Crystal record: Rb4CdAsP (R3m)

Rb4CdAsP was modelled from K4CdP2 (R-3m) by replacing 50% of the P by As in an ordered pattern, then replacing K by Rb.

Method
We optimised the atoms and lattice with plane-wave r2SCAN in our DFT code, keeping the symmetry. We then ran the hybrid HSE06@PBE (GPAW) on the result. For comparison we relaxed it with PBEsol (our DFT code).

Computing times, on virtual CPUs of a shared Intel Xeon (Granite Rapids) server
Method | k-points | One run
r2SCAN (our DFT code) | 6×6×6 | 2 min on 2 CPUs
PBEsol (our DFT code) | 6×6×6 | 84 s on 1 CPU
r2SCAN+D3(BJ) (our DFT code) | 6×6×6 | 2.6 min on 1 CPU
HSE06@PBE (GPAW) | 3×3×3 | not given
One run is the wall time to compute the 7-atom cell from scratch, at fixed geometry with those k-points, plus any analysis of its bands, orbitals and charges, which differs between methods.

The formation energy's elemental references include orthorhombic P.

Structure
data_Rb4CdAsP
_symmetry_space_group_name_H-M 'R3m'
_symmetry_Int_Tables_number 160
_cell_length_a 6.009
_cell_length_b 6.009
_cell_length_c 28.131
_cell_angle_alpha 90
_cell_angle_beta 90
_cell_angle_gamma 120
loop_
_atom_site_label
_atom_site_fract_x
_atom_site_fract_y
_atom_site_fract_z
As1 0 0 0.587
P1 0 0 0.4134
Rb1 0 0 0.1108
Rb2 0 0 0.2932
Rb3 0 0 0.7095
Rb4 0 0 0.8875
Cd1 0 0 0.4986

Properties
Property | Method and value
Band gap (eV) | r2SCAN gives 0.89, HSE06@PBE gives 1.15, PBEsol gives 0.58
Formation energy (eV/atom) | r2SCAN gives −0.492, PBEsol gives −0.345
Volume per atom (Å³) | r2SCAN gives 41.88, PBEsol gives 40.40
Bulk modulus (GPa) | PBEsol gives 15
Harmonic-mean electron mass (m_e) | r2SCAN gives 0.269, PBEsol gives 0.243
Harmonic-mean hole mass (m_e) | r2SCAN gives 2.12, PBEsol gives 1.82

In r2SCAN the gap is indirect; the valence edge is mainly As p and P p; the conduction edge is mainly Rb s.

Stability
At 0 K, r2SCAN finds no imaginary vibration at the zone centre.